Zr2MgAl (Pmmm)

This crystal was built from Zr2ZnAl (Pmmm) by replacing Zn by Mg.

How was it computed?
The geometry is from r2SCAN (our DFT code, 500 eV cutoff) under symmetry constraints. Values from PBEsol (our DFT code) follow a separate relaxation.

Computing times, on virtual CPUs of a shared AMD EPYC server
Method | k-points | One run
r2SCAN (our DFT code) | 12×9×6 | 40 s on 1 CPU
PBEsol (our DFT code) | 12×9×6 | 21 s on 1 CPU
MS-B86bl (VASP) | 12×9×6 | not given
SCAN (GPAW) | 12×9×6 | not given
HSE06 (our DFT code) | 10×7×5 | 46 s on 2 CPUs
One run is the wall time to compute the 4-atom cell from scratch, at fixed geometry with those k-points, plus any analysis of its bands, orbitals and charges, which differs between methods.

The plasma energy is the unscreened one, from the bands' slopes on the Fermi surface, which was sampled on a fine grid of its own, and not on the k-mesh. It is not the plasmon's energy, which is shifted by transitions between bands. Among metals that have been measured, Drude fits to optical data mostly come within 10% of such values for simple and noble metals. They are up to about 40% lower for transition metals and their compounds, and lower still for strongly correlated ones. The mean over directions is a root mean square. The resistivity is only the part that phonons cause in a perfect, ordered crystal, by the Boltzmann equation with harmonic phonons and no thermal expansion. In tests, half of 74 compounds measured 1.1 to 2 times r2SCAN's value, or 1.2 to 2.1 times PBEsol's, in part from their defects. A quarter measured more, carbides often several times as much, and a few about a third less than was computed. The mean over directions is the inverse of the mean conductivity, and is near a polycrystal's value.

Where are the atoms?
The crystal is orthorhombic (Pmmm). Its primitive cell in POSCAR format:
Zr2MgAl
1.0
3.1004 0 0
0 4.1551 0
0 0 6.3794
Al Mg Zr
1 1 2
Direct
0.5 0.5 0.5
0.5 0.5 0
0 0 0.2613
0 0 0.7387

What is known of its stability?
At 0 K, r2SCAN finds no imaginary vibration in a supercell of 96 atoms, though the machine-learned potential SevenNet-0 finds it unstable, with imaginary vibration in a supercell of 64 atoms (down to 27i cm⁻¹).

What does the calculation predict?
Method | Formation energy (eV/atom) | Volume per atom (Å³) | Resistivity from phonons at 300 K (mean over directions), in μΩ cm | Drude plasma energy (mean over directions), in eV
r2SCAN | −0.217 | 20.55 | 36.1 | 3.58
PBEsol | −0.195 | 19.96 | 32.0 | 3.84

It has no band gap in r2SCAN, and the states at the Fermi level are mainly Zr d. It has none in HSE06 either.